Relaxed structures: BaYCu2O5

In BaYCu2O5, one Cu atom in 8 was replaced by Li or Co. All runs used one cell of 36 atoms, in which the atoms and the lattice relaxed.

BaYCu2O5 (P4/mmm), relaxed in PBE (VASP):
{"group": "P4/mmm", "cell": {"a": 3.892, "c": 7.56}, "sites": [["Ba", "1d", 0.5, 0.5, 0.5], ["Cu", "2g", 0, 0, 0.2321], ["O", "1b", 0, 0, 0.5], ["O", "4i", 0, 0.5, 0.1866], ["Y", "1c", 0.5, 0.5, 0]]}

Li substituting for Cu in BaYCu2O5 (P4/mmm), 1 in 8, relaxed in PBE (VASP):
{"group": "I4mm", "cell": {"a": 7.771, "c": 15.13}, "sites": [["Ba", "8c", 0.2469, 0.2469, 0.2479], ["Cu", "2a", 0, 0, 0.3841], ["Cu", "2a", 0, 0, 0.6178], ["Cu", "2a", 0, 0, 0.8809], ["Cu", "4b", 0, 0.5, 0.111], ["Cu", "4b", 0, 0.5, 0.3825], ["Li", "2a", 0, 0, 0.1272], ["O", "2a", 0, 0, 0.2538], ["O", "2a", 0, 0, 0.7481], ["O", "4b", 0, 0.5, 0.2505], ["O", "8d", 0, 0.2483, 0.9048], ["O", "8d", 0, 0.249, 0.5944], ["O", "8d", 0, 0.2513, 0.409], ["O", "8d", 0, 0.2588, 0.0922], ["Y", "8c", 0.2464, 0.2464, 0.0017]]}

Co substituting for Cu in BaYCu2O5 (P4/mmm), 1 in 8, spin-polarized, relaxed in PBE (VASP):
{"group": "I4mm", "cell": {"a": 7.778, "c": 15.168}, "sites": [["Ba", "8c", 0.2458, 0.2458, 0.7516], ["Co", "2a", 0, 0, 0.1209], ["Cu", "2a", 0, 0, 0.3885], ["Cu", "2a", 0, 0, 0.6129], ["Cu", "2a", 0, 0, 0.8864], ["Cu", "4b", 0, 0.5, 0.1183], ["Cu", "4b", 0, 0.5, 0.384], ["O", "2a", 0, 0, 0.2382], ["O", "2a", 0, 0, 0.751], ["O", "4b", 0, 0.5, 0.2494], ["O", "8d", 0, 0.2365, 0.0928], ["O", "8d", 0, 0.2478, 0.4052], ["O", "8d", 0, 0.2508, 0.9081], ["O", "8d", 0, 0.2517, 0.5927], ["Y", "8c", 0.2489, 0.2489, 0.4992]]}
